Sn2BiGaSe2S3 (Cm)

This crystal was built from Sn2BiSbSe5 (Cm; itself made from Ge2Sb2Te5 by substitution) by replacing 60% of the Se by S in an ordered pattern, then replacing Sb by Ga.

How was it computed?
GPAW relaxed the cell in PBEsol, with GPAW's PBE PAW data sets, plane waves to 550 eV, Gaussian smearing of 0.02 eV. That geometry also served for the hybrid HSE06 (VASP). A copy was also relaxed with the machine-learned potential PET-OMat-S.

Computing times, on virtual CPUs of a shared Intel Xeon server
Method | k-points | One run
PBEsol (GPAW) | 5×5×4 | 3.2 min on 4 CPUs
HSE06 (VASP) | 3×3×2 | not given
PET-OMat-S | n/a | under 1 s on 1 CPU
One run is the wall time to compute the 9-atom cell from scratch, at fixed geometry with those k-points, plus any analysis of its bands, orbitals and charges, which differs between methods.

A machine-learned potential finds that this structure, once disturbed, distorts and gains at least 39 meV per atom. Spin-orbit coupling is left out of the properties listed below, though the crystal holds Bi. The formation energy's elemental references include the S8 molecule. Optical values are for the mean permittivity over polarisations, from direct transitions, broadened by 0.1 eV or more, and lack excitons, local fields and phonons. They have a k-mesh of their own (8×8×6), which can leave them a few per cent off. For HSE06 they come from the transitions of PBEsol, all moved by the difference between the direct gaps, which can jump by a few tenths of an eV where that gap changes its k-point or its bands. The onset of absorption is not the band gap. In tests on known crystals, it was typically 23% too low in PBEsol and 8% too low in r2SCAN, but 9% too high with the hybrid HSE06.

Where are the atoms?
The crystal is monoclinic (Cm). Its primitive cell in POSCAR format:
Sn2BiGaSe2S3
1.0
6.258 -2.8636 -0.0168
6.258 2.8636 -0.0168
-6.2671 0 6.4174
Se S Sn Ga Bi
2 3 2 1 1
Direct
0.4042 0.4042 0.6103
0.6742 0.6742 0.4931
0.1408 0.1408 0.7618
0.0249 0.0249 0.035
0.7791 0.7791 0.1929
0.4944 0.4944 0.0045
0.2817 0.2817 0.1549
0.8874 0.8874 0.5373
0.1133 0.1133 0.4103

What does the calculation predict?
Band gap (eV): PBEsol gives 0.42, HSE06 gives 1.00
Formation energy (eV/atom): PBEsol gives −0.408, PET-OMat-S gives −0.398
Volume per atom (Å³): PBEsol gives 25.49, PET-OMat-S gives 27.63
Onset of strong absorption (10 per μm), in eV: PBEsol gives 1.43, HSE06 gives 1.77

In PBEsol the gap is indirect; the valence edge is mainly Se p and S p.

What is known of its stability?
At 0 K, PET-OMat-S finds it unstable, with imaginary vibration at the zone centre (down to 113i cm⁻¹).